Crystal record: Mg2HgZn2Se5 (I-4m2)

The starting structure is a calculated one, made by putting other elements into a structure from the Materials Project or the Crystallography Open Database and relaxing it with the learned potential PET-OMat.

The geometry is from HSE06 (our DFT code, 420 eV cutoff) under symmetry constraints. Single-point runs followed with r2SCAN+SOC (our DFT code). Values from r2SCAN (our DFT code) follow a separate relaxation.

Computing times, on virtual CPUs of a shared AMD EPYC server
Method | k-points | One run
HSE06 (our DFT code) | 6×6×6 | 1.7 min on 8 CPUs
r2SCAN (our DFT code) | 6×6×6 | 1.8 min on 1 CPU
r2SCAN+SOC (our DFT code) | 6×6×6 | 2.8 min on 2 CPUs
HSEsol (VASP) | 3×3×3 | not given
One run is the wall time to compute the 10-atom cell from scratch, at fixed geometry with those k-points, plus any analysis of its bands, orbitals and charges, which differs between methods.

The crystal is tetragonal (I-4m2). Its primitive cell in POSCAR format:
Mg2HgZn2Se5
1.0
0 -4.1607 0
-4.1607 0 0
2.0803 -2.0803 -14.8044
Mg Zn Se Hg
2 2 5 1
Direct
0.199 0.801 0.602
0.801 0.199 0.398
0.3984 0.6016 0.2031
0.6016 0.3984 0.7969
0.25 0.25 0.5
0.0557 0.4443 0.8886
0.4443 0.0557 0.1114
0.648 0.852 0.704
0.852 0.648 0.296
0 0 0

Mg has 4 Se at 2.57 Å; Zn has 4 Se at 2.48 to 2.49 Å; Hg has 4 Se at 2.65 Å.

Band gap (eV): HSE06 gives 1.86, r2SCAN gives 1.41, r2SCAN+SOC gives 1.29
Formation energy (eV/atom): HSE06 gives −0.965, r2SCAN gives −0.961
Volume per atom (Å³): HSE06 gives 25.63, r2SCAN gives 25.41
Harmonic-mean electron mass (m_e): r2SCAN gives 0.151, r2SCAN+SOC gives 0.147
Harmonic-mean hole mass (m_e): r2SCAN gives 0.42, r2SCAN+SOC gives 0.39

In HSE06 the gap is direct.

At 0 K, PBEsol in our DFT code finds no imaginary vibration at the zone centre.